Relaxed structures: VCrN

In VCrN, every N atom was replaced by C or P. Each began in the structure of VCrN, and the atoms and the lattice relaxed within its symmetry.

VCrN (P-31m), relaxed in r2SCAN:
{"group": "P-31m", "cell": {"a": 4.819, "c": 8.846}, "sites": [["Cr", "6k", 0, 0.3302, 0.377], ["N", "2c", "1/3", "2/3", 0], ["N", "2d", "1/3", "2/3", 0.5], ["N", "2e", 0, 0, 0.2576], ["V", "6k", 0, 0.3348, 0.8703]]}

VCrN (P-31m), relaxed in PBEsol:
{"group": "P-31m", "cell": {"a": 4.794, "c": 8.804}, "sites": [["Cr", "6k", 0, 0.3293, 0.3777], ["N", "2c", "1/3", "2/3", 0], ["N", "2d", "1/3", "2/3", 0.5], ["N", "2e", 0, 0, 0.2571], ["V", "6k", 0, 0.3344, 0.8709]]}

VCrN (P-31m), relaxed in r2SCAN+rVV10:
{"group": "P-31m", "cell": {"a": 4.81, "c": 8.828}, "sites": [["Cr", "6k", 0, 0.3312, 0.3767], ["N", "2c", "1/3", "2/3", 0], ["N", "2d", "1/3", "2/3", 0.5], ["N", "2e", 0, 0, 0.2579], ["V", "6k", 0, 0.3349, 0.8702]]}

VCrN (P-31m), relaxed in HSE06:
{"group": "P-31m", "cell": {"a": 4.798, "c": 8.689}, "sites": [["Cr", "6k", 0, 0.3384, 0.3754], ["N", "2c", "1/3", "2/3", 0], ["N", "2d", "1/3", "2/3", 0.5], ["N", "2e", 0, 0, 0.2601], ["V", "6k", 0, 0.3346, 0.8699]]}

VCrC (P-31m), relaxed in PBEsol:
{"group": "P-31m", "cell": {"a": 4.874, "c": 8.797}, "sites": [["C", "2c", "1/3", "2/3", 0], ["C", "2d", "1/3", "2/3", 0.5], ["C", "2e", 0, 0, 0.2584], ["Cr", "6k", 0, 0.3398, 0.3751], ["V", "6k", 0, 0.3427, 0.8676]]}

VCrC (P-31m), relaxed in r2SCAN+rVV10:
{"group": "P-31m", "cell": {"a": 4.902, "c": 8.786}, "sites": [["C", "2c", "1/3", "2/3", 0], ["C", "2d", "1/3", "2/3", 0.5], ["C", "2e", 0, 0, 0.2599], ["Cr", "6k", 0, 0.3449, 0.3727], ["V", "6k", 0, 0.3446, 0.8659]]}

VCrC (P-31m), relaxed in HSE06:
{"group": "P-31m", "cell": {"a": 4.904, "c": 8.64}, "sites": [["C", "2c", "1/3", "2/3", 0], ["C", "2d", "1/3", "2/3", 0.5], ["C", "2e", 0, 0, 0.2616], ["Cr", "6k", 0, 0.3525, 0.3688], ["V", "6k", 0, 0.3483, 0.8631]]}

VCrP (P-31m), relaxed in PBEsol:
{"group": "P-31m", "cell": {"a": 5.405, "c": 9.729}, "sites": [["Cr", "6k", 0, 0.4241, 0.3366], ["P", "2c", "1/3", "2/3", 0], ["P", "2d", "1/3", "2/3", 0.5], ["P", "2e", 0, 0, 0.3117], ["V", "6k", 0, 0.3483, 0.8437]]}

VCrP (P-31m), relaxed in r2SCAN+rVV10:
{"group": "P-31m", "cell": {"a": 5.495, "c": 9.653}, "sites": [["Cr", "6k", 0, 0.4149, 0.3404], ["P", "2c", "1/3", "2/3", 0], ["P", "2d", "1/3", "2/3", 0.5], ["P", "2e", 0, 0, 0.3007], ["V", "6k", 0, 0.3596, 0.8411]]}

VCrP (P-31m), relaxed in HSE06:
{"group": "P-31m", "cell": {"a": 5.471, "c": 9.554}, "sites": [["Cr", "6k", 0, 0.4182, 0.3393], ["P", "2c", "1/3", "2/3", 0], ["P", "2d", "1/3", "2/3", 0.5], ["P", "2e", 0, 0, 0.3063], ["V", "6k", 0, 0.3578, 0.8394]]}

VCrC (P-31m), held on the lattice of VCrN, relaxed in r2SCAN:
{"group": "P-31m", "cell": {"a": 4.819, "c": 8.845}, "sites": [["C", "2c", "1/3", "2/3", 0], ["C", "2d", "1/3", "2/3", 0.5], ["C", "2e", 0, 0, 0.2598], ["Cr", "6k", 0, 0.3437, 0.3729], ["V", "6k", 0, 0.3438, 0.8664]]}

VCrC (P-31m), held on the lattice of VCrN, relaxed in PBEsol:
{"group": "P-31m", "cell": {"a": 4.795, "c": 8.804}, "sites": [["C", "2c", "1/3", "2/3", 0], ["C", "2d", "1/3", "2/3", 0.5], ["C", "2e", 0, 0, 0.2585], ["Cr", "6k", 0, 0.3399, 0.3746], ["V", "6k", 0, 0.3424, 0.8675]]}

VCrC (P-31m), held on the lattice of VCrN, relaxed in r2SCAN+rVV10:
{"group": "P-31m", "cell": {"a": 4.811, "c": 8.825}, "sites": [["C", "2c", "1/3", "2/3", 0], ["C", "2d", "1/3", "2/3", 0.5], ["C", "2e", 0, 0, 0.2598], ["Cr", "6k", 0, 0.3437, 0.3728], ["V", "6k", 0, 0.3437, 0.8663]]}

VCrC (P-31m), held on the lattice of VCrN, relaxed in HSE06:
{"group": "P-31m", "cell": {"a": 4.798, "c": 8.689}, "sites": [["C", "2c", "1/3", "2/3", 0], ["C", "2d", "1/3", "2/3", 0.5], ["C", "2e", 0, 0, 0.2601], ["Cr", "6k", 0, 0.3484, 0.3707], ["V", "6k", 0, 0.3467, 0.8645]]}
